Crystal record: InAl5N5Sb (Cm)

InAl5N5Sb was built from InAl5P5Sb (Cm; itself made from AlP by substitution) by replacing P by N.

VASP relaxed the cell in r2SCAN, with PBE PAW potentials (N, Al, In_d, Sb), a 520 eV cutoff, Gaussian smearing of 0.1 eV. A copy was also relaxed with PBEsol (VASP) and the machine-learned potential MACE-MPA-0.

Computing times, on virtual CPUs of a shared Intel Xeon server
Method | k-points | One run
r2SCAN (VASP) | 9×9×3 | 3.6 min on 6 CPUs
PBEsol (VASP) | 9×9×3 | 3.7 min on 2 CPUs
HSE06 (VASP) | 10×10×4 | 1.9 h on 16 CPUs
MACE-MPA-0 | n/a | under 1 s on 1 CPU
One run is the wall time to compute the 12-atom cell from scratch, at fixed geometry with those k-points, plus any analysis of its bands, orbitals and charges, which differs between methods. HSE06 (VASP) takes its exact exchange from every second k-point along each axis.

An atom moved by 0.8 Å as the cell relaxed, so its bonds may not be those that it was built with. The density of states is a broadened average over interpolated bands, and can be 20% or more from the value at the Fermi level itself.

Monoclinic, Cm (No. 8), with a = 10.790 Å, b = 3.196 Å, c = 10.788 Å, β = 112.1°
Al 2a (0.9858, 0, 0.9846), 2a (0.3475, 0, 0.7030), 2a (0.0128, 0, 0.5773), 2a (0.6757, 0, 0.2504), 2a (0.3087, 0, 0.1136)
N 2a (0.4813, 0, 0.8894), 2a (0.1775, 0, 0.7164), 2a (0.8767, 0, 0.6316), 2a (0.1469, 0, 0.1431), 2a (0.8329, 0, 0.0333)
In 2a (0.6587, 0, 0.8403)
Sb 2a (0.4954, 0, 0.3670)

Property | Method and value
Formation energy (eV/atom) | r2SCAN gives −0.850, PBEsol gives −0.738, MACE-MPA-0 gives −0.757
Volume per atom (Å³) | r2SCAN gives 14.36, PBEsol gives 14.28, MACE-MPA-0 gives 14.71
Bulk modulus (GPa) | MACE-MPA-0 gives 80
Density of states within 0.4 eV of E_F (states/eV per atom) | r2SCAN gives 0.12, PBEsol gives 0.13

It has no band gap in r2SCAN, and the states at the Fermi level are mainly Al p, N p and Al s. It has none in HSE06 either.

At 0 K, MACE-MPA-0 finds no imaginary vibration in a supercell of 48 atoms.